NbWSbP (Imm2)

This crystal was built from NbWAsP (Imm2; itself made from NbAs by substitution) by replacing As by Sb.

Our DFT code relaxed the cell in r2SCAN, with our DFT code's soft PAW datasets, plane waves to 500 eV, Gaussian smearing of 0.1 eV. A copy was also relaxed with the hybrid HSE06 (our DFT code).

Computing times, on virtual CPUs of a shared Intel Xeon server
Method | k-points | One run
r2SCAN (our DFT code) | 12×12×12 | 3 min on 1 CPU
r2SCAN+D3(BJ)-ATM (our DFT code) | 12×12×12 | 1.8 min on 1 CPU
TM (VASP) | 12×12×12 | not given
HSE06 (our DFT code) | 10×10×10 | 95 s on 6 CPUs
One run is the wall time to compute the 4-atom cell from scratch, at fixed geometry with those k-points, plus any analysis of its bands, orbitals and charges, which differs between methods.

The formation energy's elemental references include orthorhombic P. The plasma energy is the unscreened one, from the bands' slopes on the Fermi surface, which was sampled on a fine grid of its own, and not on the k-mesh. It is not the plasmon's energy, which is shifted by transitions between bands. Among metals that have been measured, Drude fits to optical data mostly come within 10% of such values for simple and noble metals. They are up to about 40% lower for transition metals and their compounds, and lower still for strongly correlated ones. The mean over directions is a root mean square. Spin-orbit coupling can matter with W: in tests on metals with 5d elements, it lowered the plasma energy by 5% typically and 17% at most. The resistivity is only the part that phonons cause in a perfect, ordered crystal, by the Boltzmann equation with harmonic phonons and no thermal expansion. In tests, half of 74 compounds measured 1.1 to 2 times r2SCAN's value, or 1.2 to 2.1 times PBEsol's, in part from their defects. A quarter measured more, carbides often several times as much, and a few about a third less than was computed. Spin-orbit coupling is left out, and can matter with W: in tests with Ta, W, Re, Ir and Pt, leaving it out put the resistivity 4 to 36% low. The mean over directions is the inverse of the mean conductivity, and is near a polycrystal's value. HSE06 tends to make a metal's bands too wide and its moments too large, so a GGA is often nearer to measurement.

The crystal is orthorhombic (Imm2). Its primitive cell in POSCAR format:
NbWSbP
1.0
0 -3.4598 0
-3.4308 0 0
1.7154 -1.7299 -6.024
P Sb Nb W
1 1 1 1
Direct
0.9149 0.0851 0.1702
0.1677 0.3323 0.6646
0.4822 0.5178 0.0357
0.7692 0.7308 0.4615

At 0 K, r2SCAN finds no imaginary vibration in a supercell of 256 atoms.

Property | r2SCAN | HSE06
Formation energy (eV/atom) | −0.241 | −0.283
Volume per atom (Å³) | 17.88 | 17.54
Resistivity from phonons at 300 K (mean over directions), in μΩ cm | 26.1 | n/a
Drude plasma energy (mean over directions), in eV | 3.98 | n/a

It has no band gap in r2SCAN, and the states at the Fermi level are mainly Nb d and W d. It has none in HSE06 either.